Crystal record: Be4Br6ICl (P1)

This crystal was built from Be2Br3I (Cm) by replacing 50% of the I by Cl in an ordered pattern.

How was it computed?
We optimised the atoms and lattice with plane-wave HSE06+D3 in VASP. For comparison we relaxed it with r2SCAN+D3(BJ) (our DFT code) and the machine-learned potential SevenNet-l3i5+D3(BJ).

Computing times, on virtual CPUs of a shared AMD EPYC server
Method | k-points | One run
HSE06+D3 (VASP) | 3×3×2 | not given
r2SCAN+D3(BJ) (our DFT code) | 4×4×3 | 79 s on 1 CPU
LAK (VASP) | 4×4×3 | not given
MGGAC (VASP) | 4×4×3 | not given
RS-DDH (VASP) | 2×2×2 | not given
HSE06+BSE (VASP) | 3×3×3 | not given
SevenNet-l3i5+D3(BJ) | n/a | under 1 s on 1 CPU
One run is the wall time to compute the 12-atom cell from scratch, at fixed geometry with those k-points, plus any analysis of its bands, orbitals and charges, which differs between methods. One run of RS-DDH (VASP) leaves out the run for its permittivity. Semilocal runs correct the energies, forces and stresses of HSE06+D3 (VASP) for a coarse k-mesh, and a single run's time leaves them out. The time of a method with +BSE in its name includes its semilocal bands and screening, but not the run whose gap it borrows.

Spin-orbit coupling is left out of the properties listed below, though the crystal holds I. The formation energy's elemental references include the Br2 molecule and the I2 molecule. HSE06+D3 (VASP): In tests on layered crystals, this functional mostly had a layer's own lattice within 1%, but put the layers 2 to 3% too far apart. The HSE06+D3 k-mesh is coarse, which can put its gap about 0.05 eV off.

Where are the atoms?
The crystal is triclinic (P1). Its primitive cell in extended XYZ format, in Å:
12
Lattice="6.1911 -2.7903 0.0492 3.5133 2.7475 5.1718 -2.6465 -5.5594 5.1638" pbc="T T T"
Be 3.518 -6.919 5.187
Be 3.56 -1.465 5.252
Be 3.512 -4.24 5.197
Be 3.548 1.418 5.221
Br 1.934 -2.836 5.754
Br 8.088 -0.015 5.707
Br 3.086 -0.039 3.663
Br 2.971 -5.579 3.556
Br 5.142 -2.867 4.713
Br -1.029 -5.489 4.673
Cl 3.965 -5.583 6.637
I 4.142 -0.002 7.065

What does the calculation predict?
Property | Method and value
Band gap (eV) | HSE06+D3 gives 6.16, r2SCAN+D3(BJ) gives 5.54
Formation energy (eV/atom) | r2SCAN+D3(BJ) gives −1.296, SevenNet-l3i5+D3(BJ) gives −1.178
Volume per atom (Å³) | HSE06+D3 gives 29.50, r2SCAN+D3(BJ) gives 27.51, SevenNet-l3i5+D3(BJ) gives 26.26
Bulk modulus (GPa) | SevenNet-l3i5+D3(BJ) gives 11

In HSE06+D3 the gap is direct in this ordered cell; the valence edge is mainly I p and Br p; the conduction edge is mainly Br s and Be s. Excitons were added by the Bethe-Salpeter equation (HSE06+BSE, in VASP), on PBEsol bands moved rigidly to the gap of HSE06+D3. A supercell's folded zone can make an indirect gap and its exciton count as direct. In tests, such excitons' binding energies lay up to 35% above those of published calculations. The ions are held still. In a polar crystal their screening weakens the real binding, at times severalfold if it is well under 1 eV. The equation's k-mesh and limited bands can put its refractive index 5% off, or 10% near the absorption edge. HSE06's gap is often 1 to 3 eV too narrow in a wide-gap crystal, and about 1 eV in a thin film, which puts the excitons too low by as much, and an index up to 15% too high. In HSE06+BSE, the lowest direct exciton's binding energy is 1.46 eV and the mean refractive index at 589 nm is 1.91. The binding energy counts from the smallest direct gap, and that exciton is dark or weak.

What is known of its stability?
At 0 K, HSE06+D3 finds no imaginary vibration at the zone centre.